Crystal record: CeYLu2O6 (R32)

This crystal was derived from LaYLu2O6 (R32; itself made from LaAlO3 by substitution) by replacing La by Ce.

Method
Structure relaxed by PBEsol in the program VASP. Relaxed separately: the machine-learned potential MACE-MPA-0.

Computing times, on virtual CPUs of a shared server
Method | k-points | One run
PBEsol (VASP) | 7×7×7 | 2.6 min on 12 CPUs
MACE-MPA-0 | n/a | under 1 s on 1 CPU
One run is the wall time to compute the 10-atom cell from scratch, at fixed geometry with those k-points, plus any analysis of its bands, orbitals and charges, which differs between methods.

A machine-learned potential finds that this structure, once disturbed, distorts and gains at least 52 meV per atom. The density of states is a broadened average over interpolated bands, and can be 20% or more from the value at the Fermi level itself. PBEsol often misses the gap of magnetic compounds like this one. PBEsol: The 4f electrons are frozen in the core as in Lu3+, so there are no 4f levels or moments. PBEsol (VASP): With the Lu_3 pseudopotential, Lu's bonds to O and F come out up to about 1% shorter than in all-electron runs with the same functional, and volumes up to 4% smaller. The spins were started parallel, and another order may lie lower.

Structure
data_CeYLu2O6
_symmetry_space_group_name_H-M 'R32'
_symmetry_Int_Tables_number 155
_cell_length_a 5.824
_cell_length_b 5.824
_cell_length_c 14.06
_cell_angle_alpha 90
_cell_angle_beta 90
_cell_angle_gamma 120
loop_
_atom_site_label
_atom_site_fract_x
_atom_site_fract_y
_atom_site_fract_z
O1 0 0.372 0
O2 0 0.6127 0.5
Y1 0 0 0
Ce1 0 0 0.5
Lu1 0 0 0.2511

Properties
Property | Method and value
Formation energy (eV/atom) | PBEsol gives −3.529, MACE-MPA-0 gives −3.600
Spin moment per atom (μB) | PBEsol gives 0.10
Volume per atom (Å³) | PBEsol gives 13.77, MACE-MPA-0 gives 14.32
Density of states at E_F (states/eV per atom) | PBEsol gives 0.76

It has no band gap in PBEsol, and the states at the Fermi level are mainly Ce f.

Stability
At 0 K, MACE-MPA-0 finds it unstable, with imaginary vibration at the zone centre (down to 178i cm⁻¹).